ScAlCl6 (R-3)

The starting structure is that of ScF3 (R-3c), with F replaced by Cl and half of the Sc replaced by Al in one ordered arrangement.

How was it computed?
PBE: plane-wave DFT (VASP), gave the structure
G0W0@PBE: many-body GW (VASP), at the PBE geometry
PET-OMat-S: machine-learned potential, relaxed for itself
MS2: meta-GGA DFT (GPAW), at the PBE geometry

Computing times, on virtual CPUs of a shared server
Method | k-points | One run
PBE (VASP) | 5×5×5 | not given
MS2 (GPAW) | 5×5×5 | 9.4 min on 2 CPUs
HSE06 (Quantum ESPRESSO) | 3×3×3 | not given
G0W0@PBE (VASP) | 2×2×2 | not given
PET-OMat-S | n/a | 2.7 s on 1 CPU
One run is the wall time to compute the 8-atom cell from scratch, at fixed geometry with those k-points, plus any analysis of its bands, orbitals and charges, which differs between methods.

The G0W0@PBE gap is rough, as its k-mesh is coarse.

What does the calculation predict?
Property | Method and value
Band gap (eV) | PBE gives 3.00, G0W0@PBE gives 5.53, MS2 gives 3.54
Formation energy (eV/atom) | PBE gives −1.733, PET-OMat-S gives −1.914
Volume per atom (Å³) | PBE gives 23.25, PET-OMat-S gives 23.31
Bulk modulus (GPa) | PET-OMat-S gives 26
Harmonic-mean electron mass (m_e) | PBE gives 1.311
Harmonic-mean hole mass (m_e) | PBE gives 0.88

In PBE the gap is indirect; the valence edge is mainly Cl p; the conduction edge is mainly Sc d.

What is known of its stability?
At 0 K, PET-OMat-S finds no imaginary vibration in a supercell of 64 atoms.

Where are the atoms?
data_ScAlCl6
_symmetry_space_group_name_H-M 'R-3'
_symmetry_Int_Tables_number 148
_cell_length_a 6.221
_cell_length_b 6.221
_cell_length_c 16.646
_cell_angle_alpha 90
_cell_angle_beta 90
_cell_angle_gamma 120
loop_
_atom_site_label
_atom_site_fract_x
_atom_site_fract_y
_atom_site_fract_z
Al1 0 0 0.5
Cl1 0.0329 0.3476 0.086
Sc1 0 0 0

Sc has 6 Cl at 2.52 Å; Al has 6 Cl at 2.35 Å.